Relaxed structures: SiGe

A uniaxial stress strained SiGe along [0001]. Positive strain is tensile. The atoms and the rest of the lattice relaxed, so that the only stress is the imposed one.

SiGe (P3m1), -0.75% uniaxial strain along [0001], relaxed in PBEsol (GPAW):
{"group": "P3m1", "cell": {"a": 3.918, "c": 19.233}, "sites": [["Ge", "1a", 0, 0, 0.1844], ["Ge", "1a", 0, 0, 0.3124], ["Ge", "1a", 0, 0, 0.523], ["Ge", "1a", 0, 0, 0.6505], ["Ge", "1c", "2/3", "1/3", 0.0181], ["Ge", "1c", "2/3", "1/3", 0.4785], ["Si", "1a", 0, 0, 0.8536], ["Si", "1a", 0, 0, 0.9762], ["Si", "1c", "2/3", "1/3", 0.1432], ["Si", "1c", "2/3", "1/3", 0.3535], ["Si", "1c", "2/3", "1/3", 0.692], ["Si", "1c", "2/3", "1/3", 0.8146]]}

SiGe (P3m1), +0.75% uniaxial strain along [0001], relaxed in PBEsol (GPAW):
{"group": "P3m1", "cell": {"a": 3.91, "c": 19.524}, "sites": [["Ge", "1a", 0, 0, 0.1847], ["Ge", "1a", 0, 0, 0.312], ["Ge", "1a", 0, 0, 0.5234], ["Ge", "1a", 0, 0, 0.6502], ["Ge", "1c", "2/3", "1/3", 0.0184], ["Ge", "1c", "2/3", "1/3", 0.4782], ["Si", "1a", 0, 0, 0.854], ["Si", "1a", 0, 0, 0.9758], ["Si", "1c", "2/3", "1/3", 0.1427], ["Si", "1c", "2/3", "1/3", 0.3539], ["Si", "1c", "2/3", "1/3", 0.6925], ["Si", "1c", "2/3", "1/3", 0.8142]]}

SiGe (P3m1), +1.5% uniaxial strain along [0001], relaxed in PBEsol (GPAW):
{"group": "P3m1", "cell": {"a": 3.906, "c": 19.669}, "sites": [["Ge", "1a", 0, 0, 0.1848], ["Ge", "1a", 0, 0, 0.3118], ["Ge", "1a", 0, 0, 0.5236], ["Ge", "1a", 0, 0, 0.6501], ["Ge", "1c", "2/3", "1/3", 0.0185], ["Ge", "1c", "2/3", "1/3", 0.478], ["Si", "1a", 0, 0, 0.8542], ["Si", "1a", 0, 0, 0.9756], ["Si", "1c", "2/3", "1/3", 0.1425], ["Si", "1c", "2/3", "1/3", 0.3541], ["Si", "1c", "2/3", "1/3", 0.6927], ["Si", "1c", "2/3", "1/3", 0.8141]]}

SiGe (P3m1), +1.5% uniaxial strain along [0001], other dimensions held, relaxed in PBEsol (GPAW):
{"group": "P3m1", "cell": {"a": 3.912, "c": 19.669}, "sites": [["Ge", "1a", 0, 0, 0.1848], ["Ge", "1a", 0, 0, 0.3118], ["Ge", "1a", 0, 0, 0.5235], ["Ge", "1a", 0, 0, 0.6501], ["Ge", "1c", "2/3", "1/3", 0.0185], ["Ge", "1c", "2/3", "1/3", 0.4781], ["Si", "1a", 0, 0, 0.8542], ["Si", "1a", 0, 0, 0.9756], ["Si", "1c", "2/3", "1/3", 0.1426], ["Si", "1c", "2/3", "1/3", 0.354], ["Si", "1c", "2/3", "1/3", 0.6926], ["Si", "1c", "2/3", "1/3", 0.8141]]}
